Relaxed structures: CuInSe2

Films of CuInSe2 with (110) faces were cut to different thicknesses. Each has the bulk's composition, and bare surfaces. The in-plane lattice was held at the bulk's, and all atoms relaxed.

The (110) surface of CuInSe2 (I-42d), 6.1 Å film, relaxed in PBEsol (VASP):
12
Lattice="7.0928 -0.0096 0 -2.3944 6.6764 0 0 0 17.3577" pbc="T T F"
Se 1.056 4.008 6.435
Se 5.927 0.923 6.513
Cu -0.961 3.189 7.248
In 1.385 6.371 7.267
Se 4.37 4.094 8.539
In 7.077 0.002 8.679
Cu 1.758 3.75 8.679
Se 2.312 1.174 8.818
In -0.835 3.22 10.091
Cu 1.373 6.499 10.109
Se 5.822 0.775 10.845
Se 1.278 4.325 10.923
